Triclinic SrCa2In2As4 from first principles

SrCa2In2As4 was derived from Sr3In2As4 (C2/m) by replacing 66.7% of the Sr by Ca in an ordered pattern, then rearranging the Sr and Ca atoms into a pattern of space group P-1.

How was it computed?
GPAW relaxed the cell in PBEsol, with GPAW's PBE PAW data sets, plane waves to 550 eV, Gaussian smearing of 0.02 eV. That geometry also served for the hybrid HSE06 (VASP). A copy was also relaxed with the machine-learned potential PET-OMAD-S.

Computing times, on virtual CPUs of a shared Intel Xeon server
Method | k-points | One run
PBEsol (GPAW) | 3×3×2 | 5.1 min on 4 CPUs
r2SCAN (VASP) | 3×3×2 | not given
B3PW91 (VASP) | 2×2×1 | not given
HSE06 (VASP) | 2×2×1 | not given
PET-OMAD-S | n/a | 1.1 s on 1 CPU
One run is the wall time to compute the 18-atom cell from scratch, at fixed geometry with those k-points, plus any analysis of its bands, orbitals and charges, which differs between methods.

The HSE06 k-mesh misses a band edge, which was reached by a step of 0.12 eV along the PBEsol bands.

Where are the atoms?
data_SrCa2In2As4
_symmetry_space_group_name_H-M 'P-1'
_symmetry_Int_Tables_number 2
_cell_length_a 7.363
_cell_length_b 8.472
_cell_length_c 8.587
_cell_angle_alpha 75.72
_cell_angle_beta 87.2
_cell_angle_gamma 73.38
loop_
_atom_site_label
_atom_site_fract_x
_atom_site_fract_y
_atom_site_fract_z
As1 0.1955 0.8555 0.3672
As2 0.2034 0.3625 0.3679
As3 0.729 0.2995 0.0967
As4 0.2726 0.2096 0.907
Ca1 0 0 0
Ca2 0 0.5 0
Sr1 0.4755 0.0738 0.2277
Ca3 0.467 0.5823 0.2074
In1 0.9624 0.1775 0.3399
In2 0.0466 0.3261 0.6604

What does the calculation predict?
Band gap (eV): PBEsol gives 0.22, HSE06 gives 0.89
Formation energy (eV/atom): PBEsol gives −0.781, PET-OMAD-S gives −0.798
Volume per atom (Å³): PBEsol gives 27.63, PET-OMAD-S gives 27.93

The hybrid B3PW91 in the program VASP disagrees on the band gap, giving 1.17 eV.

What is known of its stability?
At 0 K, PET-OMAD-S finds it unstable against strain.